Computed properties of Mo2Pd3 (I4/mmm)

The starting structure is a calculated one from the Alexandria database (agm005531061).

The geometry is from r2SCAN (VASP, 450 eV cutoff) under symmetry constraints. Values from PBEsol (Quantum ESPRESSO) and the machine-learned potential PET-OMat-S follow a separate relaxation.

Computing times, on virtual CPUs of a shared Intel Xeon server
Method | k-points | One run
r2SCAN (VASP) | 14×14×14 | not given
PBEsol (Quantum ESPRESSO) | 14×14×14 | 2.1 min on 8 CPUs
SCAN+rVV10 (VASP) | 14×14×14 | not given
PET-OMat-S | n/a | under 1 s on 1 CPU
One run is the wall time to compute the 5-atom cell from scratch, at fixed geometry with those k-points, plus any analysis of its bands, orbitals and charges, which differs between methods.

The density of states is a broadened average over interpolated bands, and can be 20% or more from the value at the Fermi level itself.

The crystal is tetragonal (I4/mmm). Its primitive cell in fractional coordinates:
a, b, c = 2.735, 2.735, 10.217 Å; α, β, γ = 97.69°, 82.31°, 90°
Mo 0.3987 0.6013 0.2027
Mo 0.6013 0.3987 0.7973
Pd 0 0 0
Pd 0.1977 0.8023 0.6045
Pd 0.8023 0.1977 0.3955

At 0 K, PBEsol in the program VASP finds no imaginary vibration at the zone centre, though PET-OMat-S finds a vibration that is very soft or unstable.

Property | Method and value
Formation energy (eV/atom) | r2SCAN gives −0.032, PBEsol gives −0.080, PET-OMat-S gives −0.056
Volume per atom (Å³) | r2SCAN gives 15.01, PBEsol gives 14.67, PET-OMat-S gives 15.24
Bulk modulus (GPa) | PET-OMat-S gives 200
Density of states at E_F (states/eV per atom) | r2SCAN gives 0.86, PBEsol gives 0.89
Shear modulus (GPa) | PET-OMat-S gives 85
Debye temperature from elasticity (K) | PET-OMat-S gives 372
Highest phonon at Γ (cm⁻¹) | PET-OMat-S gives 215

It has no band gap in r2SCAN, and the states at the Fermi level are mainly Mo d and Pd d. The force field MEAM disagrees on the highest TO phonon at Γ, giving 283 cm⁻¹.